Relaxed structures: MgZn5S3Te3

In MgZn5S3Te3, every Zn atom was replaced by Cu, Cd or Hg. Each began in the structure of MgZn5S3Te3, and the atoms and the lattice relaxed within its symmetry.

MgZn5S3Te3 (P3m1), relaxed in r2SCAN (VASP):
{"group": "P3m1", "cell": {"a": 4.094, "c": 20.328}, "sites": [["Mg", "1b", "1/3", "2/3", 0.0113], ["S", "1b", "1/3", "2/3", 0.1315], ["S", "1b", "1/3", "2/3", 0.4596], ["S", "1b", "1/3", "2/3", 0.7876], ["Te", "1c", "2/3", "1/3", 0.2941], ["Te", "1c", "2/3", "1/3", 0.6219], ["Te", "1c", "2/3", "1/3", 0.9495], ["Zn", "1b", "1/3", "2/3", 0.3452], ["Zn", "1b", "1/3", "2/3", 0.6731], ["Zn", "1c", "2/3", "1/3", 0.1643], ["Zn", "1c", "2/3", "1/3", 0.492], ["Zn", "1c", "2/3", "1/3", 0.8199]]}

MgZn5S3Te3 (P3m1), relaxed in PBEsol (VASP):
{"group": "P3m1", "cell": {"a": 4.062, "c": 20.254}, "sites": [["Mg", "1b", "1/3", "2/3", 0.0119], ["S", "1b", "1/3", "2/3", 0.1326], ["S", "1b", "1/3", "2/3", 0.46], ["S", "1b", "1/3", "2/3", 0.7873], ["Te", "1c", "2/3", "1/3", 0.2942], ["Te", "1c", "2/3", "1/3", 0.6215], ["Te", "1c", "2/3", "1/3", 0.9482], ["Zn", "1b", "1/3", "2/3", 0.3458], ["Zn", "1b", "1/3", "2/3", 0.6731], ["Zn", "1c", "2/3", "1/3", 0.1647], ["Zn", "1c", "2/3", "1/3", 0.4919], ["Zn", "1c", "2/3", "1/3", 0.8189]]}

MgCu5S3Te3 (P3m1), relaxed in PBEsol (VASP):
{"group": "P3m1", "cell": {"a": 3.742, "c": 20.716}, "sites": [["Cu", "1b", "1/3", "2/3", 0.3542], ["Cu", "1b", "1/3", "2/3", 0.6781], ["Cu", "1c", "2/3", "1/3", 0.1658], ["Cu", "1c", "2/3", "1/3", 0.4904], ["Cu", "1c", "2/3", "1/3", 0.8114], ["Mg", "1b", "1/3", "2/3", 0.024], ["S", "1b", "1/3", "2/3", 0.1386], ["S", "1b", "1/3", "2/3", 0.4599], ["S", "1b", "1/3", "2/3", 0.7836], ["Te", "1c", "2/3", "1/3", 0.2907], ["Te", "1c", "2/3", "1/3", 0.6141], ["Te", "1c", "2/3", "1/3", 0.9392]]}

MgCd5S3Te3 (P3m1), relaxed in PBEsol (VASP):
{"group": "P3m1", "cell": {"a": 4.346, "c": 21.359}, "sites": [["Cd", "1b", "1/3", "2/3", 0.3412], ["Cd", "1b", "1/3", "2/3", 0.6769], ["Cd", "1c", "2/3", "1/3", 0.1559], ["Cd", "1c", "2/3", "1/3", 0.4914], ["Cd", "1c", "2/3", "1/3", 0.8275], ["Mg", "1b", "1/3", "2/3", 0.0096], ["S", "1b", "1/3", "2/3", 0.1238], ["S", "1b", "1/3", "2/3", 0.4591], ["S", "1b", "1/3", "2/3", 0.7948], ["Te", "1c", "2/3", "1/3", 0.2877], ["Te", "1c", "2/3", "1/3", 0.6232], ["Te", "1c", "2/3", "1/3", 0.959]]}

MgHg5S3Te3 (P3m1), relaxed in PBEsol (VASP):
{"group": "P3m1", "cell": {"a": 4.371, "c": 21.475}, "sites": [["Hg", "1b", "1/3", "2/3", 0.3403], ["Hg", "1b", "1/3", "2/3", 0.6768], ["Hg", "1c", "2/3", "1/3", 0.156], ["Hg", "1c", "2/3", "1/3", 0.4922], ["Hg", "1c", "2/3", "1/3", 0.8294], ["Mg", "1b", "1/3", "2/3", 0.0095], ["S", "1b", "1/3", "2/3", 0.123], ["S", "1b", "1/3", "2/3", 0.4581], ["S", "1b", "1/3", "2/3", 0.7945], ["Te", "1c", "2/3", "1/3", 0.287], ["Te", "1c", "2/3", "1/3", 0.6233], ["Te", "1c", "2/3", "1/3", 0.9599]]}

MgCd5S3Te3 (P3m1), held on the lattice of MgZn5S3Te3, relaxed in r2SCAN (VASP):
{"group": "P3m1", "cell": {"a": 4.094, "c": 20.333}, "sites": [["Cd", "1b", "1/3", "2/3", 0.3424], ["Cd", "1b", "1/3", "2/3", 0.6796], ["Cd", "1c", "2/3", "1/3", 0.1533], ["Cd", "1c", "2/3", "1/3", 0.4904], ["Cd", "1c", "2/3", "1/3", 0.828], ["Mg", "1b", "1/3", "2/3", 0.0099], ["S", "1b", "1/3", "2/3", 0.123], ["S", "1b", "1/3", "2/3", 0.4604], ["S", "1b", "1/3", "2/3", 0.7976], ["Te", "1c", "2/3", "1/3", 0.2844], ["Te", "1c", "2/3", "1/3", 0.6216], ["Te", "1c", "2/3", "1/3", 0.9593]]}

MgCd5S3Te3 (P3m1), held on the lattice of MgZn5S3Te3, relaxed in PBEsol (VASP):
{"group": "P3m1", "cell": {"a": 4.061, "c": 20.26}, "sites": [["Cd", "1b", "1/3", "2/3", 0.3428], ["Cd", "1b", "1/3", "2/3", 0.6796], ["Cd", "1c", "2/3", "1/3", 0.1537], ["Cd", "1c", "2/3", "1/3", 0.4903], ["Cd", "1c", "2/3", "1/3", 0.8275], ["Mg", "1b", "1/3", "2/3", 0.0107], ["S", "1b", "1/3", "2/3", 0.1242], ["S", "1b", "1/3", "2/3", 0.4604], ["S", "1b", "1/3", "2/3", 0.7972], ["Te", "1c", "2/3", "1/3", 0.2844], ["Te", "1c", "2/3", "1/3", 0.6211], ["Te", "1c", "2/3", "1/3", 0.9582]]}
